Relaxed structures: BaSr2Mg2In2

Films of BaSr2Mg2In2 with (11-20) faces were cut to different thicknesses. Each has the bulk's composition, and bare surfaces. Indices refer to the conventional cell of the ordered crystal (R-3m). The in-plane lattice was held at the bulk's, and all atoms relaxed.

BaSr2Mg2In2 (R-3m), relaxed in PBEsol:
{"group": "R-3m", "cell": {"a": 5.187, "c": 30.968}, "sites": [["Ba", "3a", 0, 0, 0], ["In", "6c", 0, 0, 0.2556], ["Mg", "6c", 0, 0, 0.4042], ["Sr", "6c", 0, 0, 0.1286]]}

The (11-20) surface of BaSr2Mg2In2 (R-3m), 5.2 Å film, relaxed in r2SCAN:
14
Lattice="11.117 0.0848 0 -2.5263 8.6983 0 0 0 15.5943" pbc="T T F"
Sr 5.605 2.864 6.142
Sr 2.985 5.919 6.142
Mg 8.043 0.119 6.553
Mg 0.548 8.664 6.553
In 2.127 2.631 6.827
In 6.464 6.152 6.827
Ba -1.263 4.349 6.954
Ba 0 0 8.64
In 7.727 1.803 8.768
In 0.864 6.98 8.768
Mg 1.811 4.315 9.042
Mg 6.78 4.469 9.042
Sr 4.248 1.57 9.453
Sr 4.342 7.213 9.453

The (11-20) surface of BaSr2Mg2In2 (R-3m), 5.2 Å film, relaxed in PBEsol:
14
Lattice="10.7436 0.0015 0 -2.5061 8.6287 0 0 0 15.5943" pbc="T T F"
Sr 5.407 2.801 6.148
Sr 2.83 5.829 6.148
Mg 7.763 0.072 6.522
Mg 0.474 8.558 6.522
In 2.002 2.576 6.831
In 6.235 6.054 6.831
Ba -1.253 4.314 6.94
Ba 0 0 8.655
In 7.488 1.74 8.764
In 0.749 6.89 8.764
Mg 1.727 4.244 9.072
Mg 6.51 4.387 9.072
Sr 4.083 1.515 9.446
Sr 4.154 7.115 9.446

The (11-20) surface of BaSr2Mg2In2 (R-3m), 7.8 Å film, relaxed in r2SCAN:
21
Lattice="11.117 0.0848 0 -2.5263 8.6983 0 0 0 18.1886" pbc="T T F"
Sr 5.692 2.896 5.916
Sr 2.899 5.887 5.916
Mg 8.298 0.385 6.544
Mg 0.293 8.398 6.544
In 2.174 2.584 6.618
In 6.416 6.199 6.618
Ba -1.263 4.349 6.874
Ba 0 0 9.094
Sr 4.231 1.465 9.094
In 7.869 1.98 9.094
Mg 2.017 4.18 9.094
Mg 6.574 4.603 9.094
In 0.722 6.803 9.094
Sr 4.36 7.319 9.094
Ba -1.263 4.349 11.314
Mg 8.298 0.385 11.645
In 2.174 2.584 11.571
In 6.416 6.199 11.571
Mg 0.293 8.398 11.645
Sr 5.692 2.896 12.273
Sr 2.899 5.887 12.273

The (11-20) surface of BaSr2Mg2In2 (R-3m), 7.8 Å film, relaxed in PBEsol:
21
Lattice="10.7436 0.0015 0 -2.5061 8.6287 0 0 0 18.1886" pbc="T T F"
Sr 5.46 2.8 5.989
Sr 2.778 5.83 5.989
Mg 8.157 0.407 6.529
Mg 0.08 8.224 6.529
In 1.997 2.504 6.677
In 6.24 6.126 6.677
Ba -1.253 4.314 6.969
Ba 0 0 9.094
Sr 4.032 1.273 9.094
In 7.572 1.982 9.094
Mg 2.243 4.168 9.094
Mg 5.994 4.463 9.094
In 0.665 6.648 9.094
Sr 4.205 7.357 9.094
Ba -1.253 4.314 11.219
In 1.997 2.504 11.511
In 6.24 6.126 11.511
Mg 8.157 0.407 11.66
Mg 0.08 8.224 11.66
Sr 5.46 2.8 12.2
Sr 2.778 5.83 12.2

The (11-20) surface of BaSr2Mg2In2 (R-3m), 10.4 Å film, relaxed in r2SCAN:
28
Lattice="11.117 0.0848 0 -2.5263 8.6983 0 0 0 20.7829" pbc="T T F"
Sr 5.713 2.989 6.191
Sr 2.878 5.794 6.191
In 2.162 2.491 6.49
In 6.428 6.293 6.49
Mg 8.597 0.459 6.574
Mg -0.006 8.325 6.574
Ba -1.263 4.349 6.709
In 7.795 2.154 8.956
Mg 1.653 3.762 9.039
Mg 6.938 5.021 9.039
In 0.796 6.629 8.956
Sr 4.034 1.257 9.109
Sr 4.557 7.526 9.109
Ba 0 0 9.295
Ba -1.263 4.349 11.488
Mg 8.201 0.672 11.744
Sr 5.82 3.177 11.674
Sr 2.771 5.607 11.674
Mg 0.39 8.111 11.744
In 2.059 2.28 11.827
In 6.531 6.503 11.827
Ba 0 0 14.074
Mg 1.257 3.975 14.209
Mg 7.333 4.808 14.209
In 7.691 1.943 14.293
In 0.899 6.84 14.293
Sr 4.141 1.445 14.592
Sr 4.449 7.338 14.592

The (11-20) surface of BaSr2Mg2In2 (R-3m), 10.4 Å film, relaxed in PBEsol:
28
Lattice="10.7436 0.0015 0 -2.5061 8.6287 0 0 0 20.7829" pbc="T T F"
Sr 5.55 2.918 6.189
Sr 2.687 5.712 6.189
In 1.931 2.413 6.465
In 6.307 6.217 6.465
Mg 8.889 0.486 6.644
Mg -0.652 8.144 6.644
Ba -1.253 4.314 6.774
Sr 3.879 1.196 9.021
In 7.534 2.062 8.953
Mg 1.682 3.752 9.036
Mg 6.555 4.879 9.036
In 0.704 6.568 8.953
Sr 4.359 7.434 9.021
Ba 0 0 9.606
Ba -1.253 4.314 11.177
Mg 7.808 0.564 11.747
Mg 0.429 8.066 11.747
In 1.957 2.254 11.83
Sr 5.612 3.12 11.762
Sr 2.626 5.51 11.762
In 6.281 6.376 11.83
Ba 0 0 14.009
Mg 0.601 3.83 14.139
Mg 7.636 4.801 14.139
In 7.56 1.902 14.318
In 0.678 6.728 14.318
Sr 3.941 1.398 14.594
Sr 4.297 7.232 14.594

The (11-20) surface of BaSr2Mg2In2 (R-3m), 13.0 Å film, relaxed in r2SCAN:
35
Lattice="11.117 0.0848 0 -2.5263 8.6983 0 0 0 23.3773" pbc="T T F"
Sr 6.199 3.437 6.218
Sr 2.391 5.346 6.218
Mg 9.644 0.858 6.52
Mg -1.054 7.925 6.52
In 1.345 2.135 6.581
In 7.245 6.648 6.581
Ba -1.263 4.349 7.125
Sr 3.904 1.134 8.634
Sr 4.687 7.65 8.634
In 7.711 2.221 9.033
In 0.879 6.562 9.033
Mg 1.608 3.631 9.194
Mg 6.983 5.152 9.194
Ba 0 0 9.643
Mg 7.921 0.605 11.689
In 2.248 2.261 11.689
Sr 5.644 3.073 11.689
Ba -1.263 4.349 11.689
Sr 2.947 5.71 11.689
In 6.343 6.522 11.689
Mg 0.67 8.178 11.689
Ba 0 0 13.735
Mg 1.608 3.631 14.183
Mg 6.983 5.152 14.183
In 7.711 2.221 14.344
In 0.879 6.562 14.344
Sr 3.904 1.134 14.743
Sr 4.687 7.65 14.743
Ba -1.263 4.349 16.252
In 1.345 2.135 16.796
In 7.245 6.648 16.796
Mg 9.644 0.858 16.857
Mg -1.054 7.925 16.857
Sr 6.199 3.437 17.159
Sr 2.391 5.346 17.159

The (11-20) surface of BaSr2Mg2In2 (R-3m), 13.0 Å film, relaxed in PBEsol:
35
Lattice="10.7436 0.0015 0 -2.5061 8.6287 0 0 0 23.3773" pbc="T T F"
Sr 5.806 3.197 6.286
Sr 2.431 5.433 6.286
In 1.465 2.176 6.516
In 6.773 6.454 6.516
Mg 9.3 0.76 6.604
Mg -1.063 7.87 6.604
Ba -1.253 4.314 6.914
Sr 3.776 1.095 8.768
Sr 4.461 7.535 8.768
In 7.554 2.152 9.035
In 0.683 6.479 9.035
Mg 1.468 3.583 9.154
Mg 6.769 5.047 9.154
Ba 0 0 9.684
Mg 7.656 0.558 11.689
In 2.108 2.233 11.689
Sr 5.481 3.044 11.689
Ba -1.253 4.314 11.689
Sr 2.756 5.587 11.689
In 6.129 6.397 11.689
Mg 0.581 8.072 11.689
Ba 0 0 13.693
Mg 1.468 3.583 14.223
Mg 6.769 5.047 14.223
In 7.554 2.152 14.342
In 0.683 6.479 14.342
Sr 3.776 1.095 14.61
Sr 4.461 7.535 14.61
Ba -1.253 4.314 16.463
Mg 9.3 0.76 16.773
Mg -1.063 7.87 16.773
In 1.465 2.176 16.862
In 6.773 6.454 16.862
Sr 5.806 3.197 17.091
Sr 2.431 5.433 17.091
